Relaxed structures: Sr2HfRuO6

Hydrostatic pressure was applied to Sr2HfRuO6. The atoms and the lattice relaxed at each pressure.

Sr2HfRuO6 (P4/mmm), unstable to distortion according to a learned potential, relaxed in PBE (VASP):
{"group": "P4/mmm", "cell": {"a": 4.042, "c": 8.134}, "sites": [["Hf", "1a", 0, 0, 0], ["O", "2e", 0, 0.5, 0.5], ["O", "2f", 0, 0.5, 0], ["O", "2g", 0, 0, 0.2543], ["Ru", "1b", 0, 0, 0.5], ["Sr", "2h", 0.5, 0.5, 0.258]]}

Sr2HfRuO6 (P4/mmm), unstable to distortion according to a learned potential, relaxed in MS2 (VASP):
{"group": "P4/mmm", "cell": {"a": 4.007, "c": 8.063}, "sites": [["Hf", "1a", 0, 0, 0], ["O", "2e", 0, 0.5, 0.5], ["O", "2f", 0, 0.5, 0], ["O", "2g", 0, 0, 0.2541], ["Ru", "1b", 0, 0, 0.5], ["Sr", "2h", 0.5, 0.5, 0.258]]}

Sr2HfRuO6 (P4/mmm), at 2.5 GPa, relaxed in PBE (VASP):
{"group": "P4/mmm", "cell": {"a": 4.023, "c": 8.093}, "sites": [["Hf", "1a", 0, 0, 0], ["O", "2e", 0, 0.5, 0.5], ["O", "2f", 0, 0.5, 0], ["O", "2g", 0, 0, 0.2543], ["Ru", "1b", 0, 0, 0.5], ["Sr", "2h", 0.5, 0.5, 0.2578]]}

Sr2HfRuO6 (P4/mmm), at 5 GPa, relaxed in PBE (VASP):
{"group": "P4/mmm", "cell": {"a": 4.005, "c": 8.055}, "sites": [["Hf", "1a", 0, 0, 0], ["O", "2e", 0, 0.5, 0.5], ["O", "2f", 0, 0.5, 0], ["O", "2g", 0, 0, 0.2543], ["Ru", "1b", 0, 0, 0.5], ["Sr", "2h", 0.5, 0.5, 0.2576]]}

Sr2HfRuO6 (P4/mmm), at 10 GPa, relaxed in PBE (VASP):
{"group": "P4/mmm", "cell": {"a": 3.972, "c": 7.986}, "sites": [["Hf", "1a", 0, 0, 0], ["O", "2e", 0, 0.5, 0.5], ["O", "2f", 0, 0.5, 0], ["O", "2g", 0, 0, 0.2543], ["Ru", "1b", 0, 0, 0.5], ["Sr", "2h", 0.5, 0.5, 0.2572]]}

Sr2HfRuO6 (P4/mmm), at 10 GPa, relaxed in MS2 (VASP):
{"group": "P4/mmm", "cell": {"a": 3.944, "c": 7.928}, "sites": [["Hf", "1a", 0, 0, 0], ["O", "2e", 0, 0.5, 0.5], ["O", "2f", 0, 0.5, 0], ["O", "2g", 0, 0, 0.2541], ["Ru", "1b", 0, 0, 0.5], ["Sr", "2h", 0.5, 0.5, 0.2573]]}
